SnCdZn4O6 (Cm)

This crystal was built from MgCdZn4O6 (Cm; itself made from ZnO by substitution) by replacing Mg by Sn.

Method
PBE: plane-wave DFT, gave the structure
HSE06: hybrid DFT, at the PBE geometry
SevenNet-l3i5: machine-learned potential, relaxed for itself
r2SCAN: meta-GGA DFT, at the PBE geometry

Computing times, on virtual CPUs of a shared Intel Xeon (Granite Rapids) server
Method | k-points | One run
PBE | 10×10×4 | 84 s on 2 CPUs
r2SCAN | 10×10×4 | 7.2 min on 1 CPU
HSE06 | 5×5×2 | 3.4 min on 4 CPUs
SevenNet-l3i5 | n/a | under 1 s on 1 CPU
One run is the wall time to compute the 12-atom cell from scratch, at fixed geometry with those k-points, plus any analysis of its bands, orbitals and charges, which differs between methods.

Structure
data_SnCdZn4O6
_symmetry_space_group_name_H-M 'Cm'
_symmetry_Int_Tables_number 8
_cell_length_a 12.743
_cell_length_b 3.351
_cell_length_c 8.262
_cell_angle_alpha 90
_cell_angle_beta 108.4
_cell_angle_gamma 90
loop_
_atom_site_label
_atom_site_fract_x
_atom_site_fract_y
_atom_site_fract_z
O1 0.8072 0 0.503
O2 0.4136 0 0.2753
O3 0.5078 0 0.8231
O4 0.1024 0 0.5621
O5 0.1592 0 0.1789
O6 0.7606 0 0.9178
Sn1 0.5413 0 0.0998
Zn1 0.9379 0 0.4073
Zn2 0.6215 0 0.7069
Zn3 0.2196 0 0.4416
Zn4 0.2821 0 0.0652
Cd1 0.8862 0 0.7795

Zn has 4 O at 1.97 to 2.08 Å; Cd has 4 O at 2.19 to 2.24 Å; Sn has 4 O at 2.19 to 2.50 Å.

Stability
At 0 K, SevenNet-l3i5 finds no imaginary vibration in a supercell of 24 atoms.

Properties
Property | Method and value
Band gap (eV) | PBE gives 0.27, HSE06 gives 1.00, r2SCAN gives 0.44
Formation energy (eV/atom) | PBE gives −1.227, SevenNet-l3i5 gives −1.241
Volume per atom (Å³) | PBE gives 13.95, SevenNet-l3i5 gives 14.07
Bulk modulus (GPa) | SevenNet-l3i5 gives 98